Relaxed structures: Cu2In

In Cu2In, every Cu atom was replaced by Ni, Ag or Au. Each began in the structure of Cu2In, and the atoms and the lattice relaxed within its symmetry.

Ni2In (P63/mmc), held on the lattice of Cu2In, spin-polarized, relaxed in PBE (VASP):
{"group": "P6_3/mmc", "cell": {"a": 4.478, "c": 5.375}, "sites": [["In", "2c", "1/3", "2/3", 0.25], ["Ni", "2a", 0, 0, 0], ["Ni", "2d", "1/3", "2/3", 0.75]]}
